Crystal record: Er3Ni2ZnB (Fd-3m)

The starting structure is that of Ti3Zn3C (Fd-3m), with Ti replaced by Er, the Zn on one of its sites replaced by Ni, and C replaced by B.

VASP relaxed the atoms and the lattice in PBE, with PBE PAW potentials (B, Ni_pv, Zn, Er_3), a 520 eV cutoff, Gaussian smearing of 0.1 eV and 4×4×4 k-points along the computed cell's own vectors. The spins are collinear and spin–orbit coupling is left out, so no moment has an orbital part. An atom's moment is the part within a sphere round it, so the atoms' moments needn't add up to the cell's.

Computing times, on virtual CPUs of a shared Intel Xeon server
Method | k-points | Work | Runs | Total CPU time
PBE (VASP) | 4×4×4 | 1 cell of 28 atoms, relaxed | 4 | 7.5 h
A total includes any relaxation, mostly from another method's geometry, and further runs for band edges, spin states, other properties or references, whose cells and meshes can differ.

The 4f electrons of Er are frozen in the core, as in Er³⁺, so no computed moment includes theirs. By Hund's rules the free ion has 9 μB, from spin and orbit together, and a crystal's field can lower that. The PBE formation energy is against the pure elements, each relaxed by the same method, and has no fitted corrections. In a test on known compounds, such values lay typically 0.05 eV per atom from measured enthalpies, and over 0.18 in one case of ten. It doesn't show whether the crystal is stable against other compounds.

The crystal is cubic, Fd-3m (No. 227, origin choice 1), with a = 12.725 Å. These and the sites are of the conventional cell, and the computed one has 28 atoms.

Element | Site | Position | Spin moment in PBE, without the 4f electrons of Er (μB)
B | 16c | 0.1250, 0.1250, 0.1250 | 0.00
Ni | 32e | 0.0702, 0.0702, 0.4298 | 0.00
Zn | 16d | 0.1250, 0.1250, 0.6250 | 0.00
Er | 48f | 0, 0, 0.2099 | 0.00

Property | Method and value
Net spin moment of the 28-atom cell, without the 4f electrons of Er | PBE gives 0.00 μB
Formation energy | PBE gives −0.236 eV/atom
Volume | PBE gives 18.40 Å³ per atom

In PBE the state given has no atom with a moment of 0.1 μB or more, and no gap or one of under 0.1 eV. Its spins started with sizes of 1.5 μB on Ni. The crystal was first relaxed from a start with parallel spins, and two other patterns of signs were then tried at that geometry. Both ended with much the same moments as the first. An order that wasn't tried may lie lower. The relaxation kept the symmetry of the atoms and their starting spins. Any distortions of under 0.02 Å were then averaged out.